Relaxed structures: SmTlSe2

In SmTlSe2, a fraction x of the Tl atoms was replaced by Cs. Every composition used one cell of 16 atoms with 4 of these sites, and the atoms and the lattice relaxed.

SmTlSe2 (R-3m), spin-polarized, relaxed in PBEsol (VASP):
{"group": "R-3m", "cell": {"a": 4.238, "c": 22.203}, "sites": [["Se", "6c", 0, 0, 0.2376], ["Sm", "3b", 0, 0, 0.5], ["Tl", "3a", 0, 0, 0]]}

SmTlSe2 (R-3m), spin-polarized, relaxed in PBEsol+U (our DFT code):
{"group": "R-3m", "cell": {"a": 4.285, "c": 21.559}, "sites": [["Se", "6c", 0, 0, 0.2458], ["Sm", "3b", 0, 0, 0.5], ["Tl", "3a", 0, 0, 0]]}

SmTlSe2 (R-3m), spin-polarized, relaxed in r2SCAN (our DFT code):
{"group": "R-3m", "cell": {"a": 4.327, "c": 22.54}, "sites": [["Se", "6c", 0, 0, 0.2367], ["Sm", "3b", 0, 0, 0.5], ["Tl", "3a", 0, 0, 0]]}

SmTlSe2 (R-3m), spin-polarized, relaxed in HSE06 (our DFT code):
{"group": "R-3m", "cell": {"a": 4.34, "c": 22.371}, "sites": [["Se", "6c", 0, 0, 0.2397], ["Sm", "3b", 0, 0, 0.5], ["Tl", "3a", 0, 0, 0]]}

SmCsSe2 (R-3m), spin-polarized, relaxed in PBEsol+U (our DFT code):
{"group": "R-3m", "cell": {"a": 4.351, "c": 24.943}, "sites": [["Cs", "3a", 0, 0, 0], ["Se", "6c", 0, 0, 0.2317], ["Sm", "3b", 0, 0, 0.5]]}

SmCsSe2 (R-3m), spin-polarized, relaxed in r2SCAN (our DFT code):
{"group": "R-3m", "cell": {"a": 4.395, "c": 24.873}, "sites": [["Cs", "3a", 0, 0, 0], ["Se", "6c", 0, 0, 0.2285], ["Sm", "3b", 0, 0, 0.5]]}

SmCsSe2 (R-3m), spin-polarized, relaxed in HSE06 (our DFT code):
{"group": "R-3m", "cell": {"a": 4.387, "c": 25.201}, "sites": [["Cs", "3a", 0, 0, 0], ["Se", "6c", 0, 0, 0.2299], ["Sm", "3b", 0, 0, 0.5]]}
